Sn2TeSe6 (P-31m)

Sn2TeSe6 was modelled from Sn2TeS6 (P-31m) by replacing S by Se.

The geometry is from r2SCAN+D3(BJ) (our DFT code, 500 eV cutoff) under symmetry constraints. Values from the hybrid HSE06+D3(BJ) (our DFT code) and rVV10 (our DFT code) follow a separate relaxation.

Computing times, on virtual CPUs of a shared AMD EPYC server
Method | k-points | One run
r2SCAN+D3(BJ) (our DFT code) | 4×4×4 | 37 s on 1 CPU
r2SCAN+D3(BJ) (VASP) | 4×4×4 | not given
rVV10 (our DFT code) | 4×4×4 | 22 s on 1 CPU
MS0 (VASP) | 4×4×4 | not given
SCAN (GPAW) | 4×4×4 | not given
HSE06+D3(BJ) (our DFT code) | 3×3×3 | 36 s on 2 CPUs
One run is the wall time to compute the 9-atom cell from scratch, at fixed geometry with those k-points, plus any analysis of its bands, orbitals and charges, which differs between methods. Semilocal runs correct the energies, forces and stresses of HSE06+D3(BJ) (our DFT code) for a coarse k-mesh, and a single run's time leaves them out.

Spin-orbit coupling is left out of the properties listed below, though the crystal holds Te. HSE06+D3(BJ) (our DFT code): In tests on layered crystals, this functional made a layer's own lattice about 1% too small, and put the layers about 3% too close. The HSE06+D3(BJ) k-mesh is coarse, which can put its gap about 0.05 eV off.

Trigonal, P-31m (No. 162), with a = 6.691 Å, c = 6.256 Å
Se 6k (0, 0.3440, 0.256)
Sn 2c (1/3, 2/3, 0)
Te 1a (0, 0, 0)

Sn has 6 Se at 2.72 Å; Te has 6 Se at 2.80 Å.

Band gap (eV): r2SCAN+D3(BJ) gives 0.49, HSE06+D3(BJ) gives 0.43, rVV10 gives 0.00
Formation energy (eV/atom): r2SCAN+D3(BJ) gives −0.289, HSE06+D3(BJ) gives −0.279, rVV10 gives −0.194
Volume per atom (Å³): r2SCAN+D3(BJ) gives 26.95, HSE06+D3(BJ) gives 25.11, rVV10 gives 27.66
Bulk modulus (GPa): HSE06+D3(BJ) gives 38, rVV10 gives 31
Harmonic-mean electron mass (m_e): r2SCAN+D3(BJ) gives 0.429, HSE06+D3(BJ) gives 0.342
Harmonic-mean hole mass (m_e): r2SCAN+D3(BJ) gives 1.02, HSE06+D3(BJ) gives 0.40

In r2SCAN+D3(BJ) the gap is indirect; the valence edge is mainly Se p; the conduction edge is mainly Se p and Sn s. The hybrid MN12-SX in the program VASP has no result, as it failed a test of convergence.

At 0 K, r2SCAN+D3(BJ) finds no imaginary vibration at the zone centre.